Relaxed structures: Mo2S2SeTe

One point defect at a time was put into Mo2S2SeTe: S vacancy (site 1 of 2); Mo vacancy (next to 3 S and 3 Te); Mo interstitial. The perfect cell has 24 atoms. Its lattice was held, and the atoms relaxed.

Mo2S2SeTe (P3m1), relaxed in rev-vdW-DF2 (VASP):
{"group": "P3m1", "cell": {"a": 3.291, "c": 12.953}, "sites": [["Mo", "1a", 0, 0, 0.2645], ["Mo", "1b", "1/3", "2/3", 0.7287], ["S", "1a", 0, 0, 0.6131], ["S", "1b", "1/3", "2/3", 0.3816], ["Se", "1b", "1/3", "2/3", 0.1339], ["Te", "1a", 0, 0, 0.8782]]}

A neutral S vacancy (site 1 of 2) in Mo2S2SeTe (P3m1), 24-atom cell, spin-polarized, relaxed in rev-vdW-DF2 (VASP):
{"group": "P3m1", "cell": {"a": 6.581, "c": 12.953}, "sites": [["Mo", "1a", 0, 0, 0.7272], ["Mo", "1b", "1/3", "2/3", 0.2653], ["Mo", "3d", 0.3329, 0.1664, 0.266], ["Mo", "3d", 0.5001, 0.0001, 0.7272], ["S", "1b", "1/3", "2/3", 0.6117], ["S", "3d", 0.0024, 0.5012, 0.3815], ["S", "3d", 0.3334, 0.1667, 0.6118], ["Se", "1a", 0, 0, 0.1394], ["Se", "3d", 0.5023, 0.0047, 0.1353], ["Te", "1b", "1/3", "2/3", 0.8768], ["Te", "3d", 0.3332, 0.1666, 0.877]]}

A neutral Mo vacancy (next to 3 S and 3 Te) in Mo2S2SeTe (P3m1), 24-atom cell, spin-polarized, relaxed in rev-vdW-DF2 (VASP):
{"group": "P3m1", "cell": {"a": 6.581, "c": 12.953}, "sites": [["Mo", "1b", "1/3", "2/3", 0.2677], ["Mo", "3d", 0.3335, 0.1667, 0.2667], ["Mo", "3d", 0.5065, 0.0129, 0.7181], ["S", "1a", 0, 0, 0.3834], ["S", "1b", "1/3", "2/3", 0.6104], ["S", "3d", 0.3161, 0.1581, 0.6175], ["S", "3d", 0.5005, 0.0011, 0.384], ["Se", "1a", 0, 0, 0.1361], ["Se", "3d", 0.0011, 0.5006, 0.1361], ["Te", "1b", "1/3", "2/3", 0.8657], ["Te", "3d", 0.3303, 0.1651, 0.8801]]}

A neutral Mo interstitial in Mo2S2SeTe (P3m1), 24-atom cell, relaxed in rev-vdW-DF2 (VASP) (doubtful: the cells may differ in a second way, such as a distortion that only some of them made, so their differences needn't come from the stated change):
{"group": "P3m1", "cell": {"a": 6.581, "c": 12.953}, "sites": [["Mo", "1c", "2/3", "1/3", 0.0175], ["Mo", "1c", "2/3", "1/3", 0.2568], ["Mo", "1c", "2/3", "1/3", 0.7179], ["Mo", "3d", 0.1626, 0.3252, 0.7195], ["Mo", "3d", 0.1744, 0.3488, 0.2659], ["S", "1a", 0, 0, 0.6006], ["S", "1b", "1/3", "2/3", 0.3866], ["S", "3d", 0.0005, 0.5003, 0.6047], ["S", "3d", 0.3399, 0.17, 0.3774], ["Se", "1b", "1/3", "2/3", 0.1302], ["Se", "3d", 0.315, 0.1575, 0.1304], ["Te", "1a", 0, 0, 0.8721], ["Te", "3d", 0.0039, 0.502, 0.8691]]}
